Relaxed structures: Pd2Ni3GeSi3

In Pd2Ni3GeSi3, a fraction x of the Pd atoms was replaced by Pt. Every composition used one cell of 9 atoms with 2 of these sites, and the atoms and the lattice relaxed.

Pd2Ni3GeSi3 (Amm2), relaxed in WC (GPAW):
{"group": "Amm2", "cell": {"a": 3.586, "b": 10.798, "c": 6.006}, "sites": [["Ge", "2b", 0.5, 0, 0.59], ["Ni", "2a", 0, 0, 0.2693], ["Ni", "4d", 0, 0.1195, 0.8752], ["Pd", "4e", 0.5, 0.2073, 0.1939], ["Si", "2b", 0.5, 0, 0.0191], ["Si", "4d", 0, 0.1767, 0.4917]]}

Pd2Ni3GeSi3 (Amm2), relaxed in vdW-DF2 (VASP):
{"group": "Amm2", "cell": {"a": 3.748, "b": 11.168, "c": 6.256}, "sites": [["Ge", "2b", 0.5, 0, 0.6001], ["Ni", "2a", 0, 0, 0.2696], ["Ni", "4d", 0, 0.1195, 0.8746], ["Pd", "4e", 0.5, 0.2081, 0.1897], ["Si", "2b", 0.5, 0, 0.0255], ["Si", "4d", 0, 0.1781, 0.4881]]}

PdPtNi3GeSi3 (Pm), relaxed in PBEsol (VASP):
{"group": "Pm", "cell": {"a": 6.045, "b": 3.55, "c": 6.17, "beta": 119.07}, "sites": [["Ge", "1b", 0.596, 0.5, 0.9971], ["Ni", "1a", 0.2741, 0, 0.0032], ["Ni", "1a", 0.7498, 0, 0.7607], ["Ni", "1a", 0.9938, 0, 0.2383], ["Pd", "1b", 0.3976, 0.5, 0.4114], ["Pt", "1b", 0.9857, 0.5, 0.5888], ["Si", "1a", 0.3111, 0, 0.6468], ["Si", "1a", 0.6703, 0, 0.354], ["Si", "1b", 0.0216, 0.5, 0.9998]]}

PdPtNi3GeSi3 (Pm), relaxed in WC (GPAW):
{"group": "Pm", "cell": {"a": 6.068, "b": 3.563, "c": 6.186, "beta": 119.1}, "sites": [["Ge", "1b", 0.5962, 0.5, 0.9969], ["Ni", "1a", 0.2742, 0, 0.0031], ["Ni", "1a", 0.7497, 0, 0.7608], ["Ni", "1a", 0.9935, 0, 0.2383], ["Pd", "1b", 0.3977, 0.5, 0.4115], ["Pt", "1b", 0.9855, 0.5, 0.5886], ["Si", "1a", 0.3111, 0, 0.6465], ["Si", "1a", 0.6701, 0, 0.3541], ["Si", "1b", 0.0221, 0.5, 0]]}

PdPtNi3GeSi3 (Pm), relaxed in vdW-DF2 (VASP):
{"group": "Pm", "cell": {"a": 6.326, "b": 3.721, "c": 6.418, "beta": 119.36}, "sites": [["Ge", "1b", 0.6071, 0.5, 0.9933], ["Ni", "1a", 0.2793, 0, 0.0072], ["Ni", "1a", 0.7454, 0, 0.7606], ["Ni", "1a", 0.9932, 0, 0.2353], ["Pd", "1b", 0.3936, 0.5, 0.4141], ["Pt", "1b", 0.9789, 0.5, 0.588], ["Si", "1a", 0.3008, 0, 0.6429], ["Si", "1a", 0.6718, 0, 0.3596], ["Si", "1b", 0.0299, 0.5, 0.999]]}

Pt2Ni3GeSi3 (Amm2), relaxed in PBEsol (VASP):
{"group": "Amm2", "cell": {"a": 3.497, "b": 10.775, "c": 6.171}, "sites": [["Ge", "2b", 0.5, 0, 0.6074], ["Ni", "2a", 0, 0, 0.2783], ["Ni", "4d", 0, 0.1198, 0.866], ["Pt", "4e", 0.5, 0.2029, 0.1898], ["Si", "2b", 0.5, 0, 0.0238], ["Si", "4d", 0, 0.1772, 0.4895]]}
